Relaxed structures: InP

Shear strain was applied to InP between [0001] and [1-100]. The strain is the decrease of the right angle between them, in hundredths of a radian. Only the atoms relaxed in the strained cells.

InP (P63mc), relaxed in HSE06 (VASP):
{"group": "P6_3mc", "cell": {"a": 4.165, "c": 6.83}, "sites": [["In", "2b", "1/3", "2/3", 0.9996], ["P", "2b", "1/3", "2/3", 0.3745]]}

InP (P63mc), relaxed in OFR2 (VASP):
{"group": "P6_3mc", "cell": {"a": 4.151, "c": 6.817}, "sites": [["In", "2b", "1/3", "2/3", 0.9998], ["P", "2b", "1/3", "2/3", 0.3743]]}

InP (P63mc), relaxed in vdW-DF-cx (SIESTA):
{"group": "P6_3mc", "cell": {"a": 4.19, "c": 6.89}, "sites": [["In", "2b", "1/3", "2/3", 0], ["P", "2b", "1/3", "2/3", 0.3741]]}

InP (P63mc), +0.75% shear strain between [0001] and [1-100], relaxed in HSE06 (VASP):
{"group": "Cm", "cell": {"a": 7.213, "b": 4.165, "c": 6.83, "beta": 90.43}, "sites": [["In", "2a", 0.167, 0.5, 0.9996], ["In", "2a", 0.3337, 0, 0.4996], ["P", "2a", 0.1664, 0.5, 0.3745], ["P", "2a", 0.333, 0, 0.8745]]}

InP (P63mc), +0.75% shear strain between [0001] and [1-100], relaxed in PBEsol (GPAW):
{"group": "Cm", "cell": {"a": 7.175, "b": 4.142, "c": 6.799, "beta": 90.43}, "sites": [["In", "2a", 0.167, 0.5, 0.9998], ["In", "2a", 0.3337, 0, 0.4998], ["P", "2a", 0.1663, 0.5, 0.3743], ["P", "2a", 0.333, 0, 0.8743]]}

InP (P63mc), +0.75% shear strain between [0001] and [1-100], relaxed in r2SCAN (VASP):
{"group": "Cm", "cell": {"a": 7.22, "b": 4.168, "c": 6.844, "beta": 90.43}, "sites": [["In", "2a", 0.167, 0.5, 0.9998], ["In", "2a", 0.3337, 0, 0.4998], ["P", "2a", 0.1664, 0.5, 0.3743], ["P", "2a", 0.333, 0, 0.8743]]}

InP (P63mc), +0.75% shear strain between [0001] and [1-100], relaxed in OFR2 (VASP):
{"group": "Cm", "cell": {"a": 7.19, "b": 4.151, "c": 6.818, "beta": 90.43}, "sites": [["In", "2a", 0.167, 0.5, 0.9998], ["In", "2a", 0.3337, 0, 0.4998], ["P", "2a", 0.1664, 0.5, 0.3743], ["P", "2a", 0.333, 0, 0.8743]]}

InP (P63mc), +0.75% shear strain between [0001] and [1-100], relaxed in vdW-DF-cx (SIESTA):
{"group": "Cm", "cell": {"a": 7.257, "b": 4.19, "c": 6.89, "beta": 90.43}, "sites": [["In", "2a", 0.167, 0.5, 0], ["In", "2a", 0.3337, 0, 0.5], ["P", "2a", 0.1664, 0.5, 0.3741], ["P", "2a", 0.333, 0, 0.8741]]}

InP (P63mc), +1.5% shear strain between [0001] and [1-100], relaxed in HSE06 (VASP):
{"group": "Cm", "cell": {"a": 7.214, "b": 4.165, "c": 6.83, "beta": 90.86}, "sites": [["In", "2a", 0.1673, 0.5, 0.9996], ["In", "2a", 0.334, 0, 0.4996], ["P", "2a", 0.1661, 0.5, 0.3745], ["P", "2a", 0.3327, 0, 0.8745]]}

InP (P63mc), +1.5% shear strain between [0001] and [1-100], relaxed in PBEsol (GPAW):
{"group": "Cm", "cell": {"a": 7.175, "b": 4.142, "c": 6.799, "beta": 90.86}, "sites": [["In", "2a", 0.1673, 0.5, 0.9998], ["In", "2a", 0.334, 0, 0.4998], ["P", "2a", 0.166, 0.5, 0.3743], ["P", "2a", 0.3326, 0, 0.8743]]}

InP (P63mc), +1.5% shear strain between [0001] and [1-100], relaxed in r2SCAN (VASP):
{"group": "Cm", "cell": {"a": 7.22, "b": 4.168, "c": 6.844, "beta": 90.86}, "sites": [["In", "2a", 0.1673, 0.5, 0.9998], ["In", "2a", 0.334, 0, 0.4998], ["P", "2a", 0.1661, 0.5, 0.3743], ["P", "2a", 0.3327, 0, 0.8743]]}

InP (P63mc), +1.5% shear strain between [0001] and [1-100], relaxed in OFR2 (VASP):
{"group": "Cm", "cell": {"a": 7.191, "b": 4.151, "c": 6.818, "beta": 90.86}, "sites": [["In", "2a", 0.1672, 0.5, 0.9998], ["In", "2a", 0.3341, 0, 0.4998], ["P", "2a", 0.1661, 0.5, 0.3743], ["P", "2a", 0.3326, 0, 0.8743]]}

InP (P63mc), +1.5% shear strain between [0001] and [1-100], relaxed in vdW-DF-cx (SIESTA):
{"group": "Cm", "cell": {"a": 7.257, "b": 4.19, "c": 6.89, "beta": 90.86}, "sites": [["In", "2a", 0.1672, 0.5, 0], ["In", "2a", 0.3341, 0, 0.5], ["P", "2a", 0.1661, 0.5, 0.3741], ["P", "2a", 0.3326, 0, 0.8741]]}

InP (P63mc), +2.25% shear strain between [0001] and [1-100], relaxed in HSE06 (VASP):
{"group": "Cm", "cell": {"a": 7.214, "b": 4.165, "c": 6.83, "beta": 91.29}, "sites": [["In", "2a", 0.1676, 0.5, 0.9996], ["In", "2a", 0.3343, 0, 0.4996], ["P", "2a", 0.1658, 0.5, 0.3745], ["P", "2a", 0.3323, 0, 0.8745]]}

InP (P63mc), +2.25% shear strain between [0001] and [1-100], relaxed in PBEsol (GPAW):
{"group": "Cm", "cell": {"a": 7.175, "b": 4.142, "c": 6.8, "beta": 91.29}, "sites": [["In", "2a", 0.1676, 0.5, 0.9998], ["In", "2a", 0.3344, 0, 0.4998], ["P", "2a", 0.1658, 0.5, 0.3743], ["P", "2a", 0.3323, 0, 0.8743]]}

InP (P63mc), +2.25% shear strain between [0001] and [1-100], relaxed in r2SCAN (VASP):
{"group": "Cm", "cell": {"a": 7.22, "b": 4.168, "c": 6.844, "beta": 91.29}, "sites": [["In", "2a", 0.1676, 0.5, 0.9998], ["In", "2a", 0.3343, 0, 0.4998], ["P", "2a", 0.1658, 0.5, 0.3743], ["P", "2a", 0.3323, 0, 0.8743]]}

InP (P63mc), +2.25% shear strain between [0001] and [1-100], relaxed in OFR2 (VASP):
{"group": "Cm", "cell": {"a": 7.191, "b": 4.151, "c": 6.818, "beta": 91.29}, "sites": [["In", "2a", 0.1676, 0.5, 0.9999], ["In", "2a", 0.3343, 0, 0.4998], ["P", "2a", 0.1658, 0.5, 0.3743], ["P", "2a", 0.3323, 0, 0.8742]]}

InP (P63mc), +2.25% shear strain between [0001] and [1-100], relaxed in vdW-DF-cx (SIESTA):
{"group": "Cm", "cell": {"a": 7.258, "b": 4.19, "c": 6.89, "beta": 91.29}, "sites": [["In", "2a", 0.1675, 0.5, 0], ["In", "2a", 0.3345, 0, 0.5], ["P", "2a", 0.1658, 0.5, 0.3741], ["P", "2a", 0.3321, 0, 0.8741]]}
